Relaxed structures: PtCu3

In PtCu3, every Pt atom was replaced by Ni, Ru or Ir. Each began in the structure of PtCu3, and the atoms and the lattice relaxed within its symmetry.

PtCu3 (Pm-3m), relaxed in r2SCAN+rVV10 (VASP):
{"group": "Pm-3m", "cell": {"a": 3.676}, "sites": [["Cu", "3c", 0, 0.5, 0.5], ["Pt", "1a", 0, 0, 0]]}

PtCu3 (Pm-3m), relaxed in SCAN+rVV10 (VASP):
{"group": "Pm-3m", "cell": {"a": 3.652}, "sites": [["Cu", "3c", 0, 0.5, 0.5], ["Pt", "1a", 0, 0, 0]]}

NiCu3 (Pm-3m), relaxed in r2SCAN+rVV10 (VASP):
{"group": "Pm-3m", "cell": {"a": 3.535}, "sites": [["Cu", "3c", 0, 0.5, 0.5], ["Ni", "1a", 0, 0, 0]]}

NiCu3 (Pm-3m), relaxed in SCAN+rVV10 (VASP):
{"group": "Pm-3m", "cell": {"a": 3.523}, "sites": [["Cu", "3c", 0, 0.5, 0.5], ["Ni", "1a", 0, 0, 0]]}

NiCu3 (Pm-3m), relaxed in HSE06 (our DFT code):
{"group": "Pm-3m", "cell": {"a": 3.583}, "sites": [["Cu", "3c", 0, 0.5, 0.5], ["Ni", "1a", 0, 0, 0]]}

RuCu3 (Pm-3m), relaxed in r2SCAN (our DFT code):
{"group": "Pm-3m", "cell": {"a": 3.648}, "sites": [["Cu", "3c", 0, 0.5, 0.5], ["Ru", "1a", 0, 0, 0]]}

RuCu3 (Pm-3m), relaxed in LDA (Quantum ESPRESSO):
{"group": "Pm-3m", "cell": {"a": 3.594}, "sites": [["Cu", "3c", 0, 0.5, 0.5], ["Ru", "1a", 0, 0, 0]]}

RuCu3 (Pm-3m), relaxed in r2SCAN+rVV10 (VASP):
{"group": "Pm-3m", "cell": {"a": 3.641}, "sites": [["Cu", "3c", 0, 0.5, 0.5], ["Ru", "1a", 0, 0, 0]]}

RuCu3 (Pm-3m), relaxed in SCAN+rVV10 (VASP):
{"group": "Pm-3m", "cell": {"a": 3.624}, "sites": [["Cu", "3c", 0, 0.5, 0.5], ["Ru", "1a", 0, 0, 0]]}

RuCu3 (Pm-3m), relaxed in HSE06 (our DFT code):
{"group": "Pm-3m", "cell": {"a": 3.67}, "sites": [["Cu", "3c", 0, 0.5, 0.5], ["Ru", "1a", 0, 0, 0]]}

IrCu3 (Pm-3m), relaxed in r2SCAN+rVV10 (VASP):
{"group": "Pm-3m", "cell": {"a": 3.651}, "sites": [["Cu", "3c", 0, 0.5, 0.5], ["Ir", "1a", 0, 0, 0]]}

IrCu3 (Pm-3m), relaxed in SCAN+rVV10 (VASP):
{"group": "Pm-3m", "cell": {"a": 3.619}, "sites": [["Cu", "3c", 0, 0.5, 0.5], ["Ir", "1a", 0, 0, 0]]}

IrCu3 (Pm-3m), relaxed in HSE06 (our DFT code):
{"group": "Pm-3m", "cell": {"a": 3.677}, "sites": [["Cu", "3c", 0, 0.5, 0.5], ["Ir", "1a", 0, 0, 0]]}

NiCu3 (Pm-3m), held on the lattice of PtCu3, spin-polarized, relaxed in r2SCAN (our DFT code):
{"group": "Pm-3m", "cell": {"a": 3.684}, "sites": [["Cu", "3c", 0, 0.5, 0.5], ["Ni", "1a", 0, 0, 0]]}

NiCu3 (Pm-3m), held on the lattice of PtCu3, spin-polarized, relaxed in LDA (Quantum ESPRESSO):
{"group": "Pm-3m", "cell": {"a": 3.626}, "sites": [["Cu", "3c", 0, 0.5, 0.5], ["Ni", "1a", 0, 0, 0]]}

NiCu3 (Pm-3m), held on the lattice of PtCu3, spin-polarized, relaxed in r2SCAN+rVV10 (VASP):
{"group": "Pm-3m", "cell": {"a": 3.676}, "sites": [["Cu", "3c", 0, 0.5, 0.5], ["Ni", "1a", 0, 0, 0]]}

NiCu3 (Pm-3m), held on the lattice of PtCu3, spin-polarized, relaxed in SCAN+rVV10 (VASP):
{"group": "Pm-3m", "cell": {"a": 3.652}, "sites": [["Cu", "3c", 0, 0.5, 0.5], ["Ni", "1a", 0, 0, 0]]}

NiCu3 (Pm-3m), held on the lattice of PtCu3, spin-polarized, relaxed in HSE06 (our DFT code):
{"group": "Pm-3m", "cell": {"a": 3.712}, "sites": [["Cu", "3c", 0, 0.5, 0.5], ["Ni", "1a", 0, 0, 0]]}
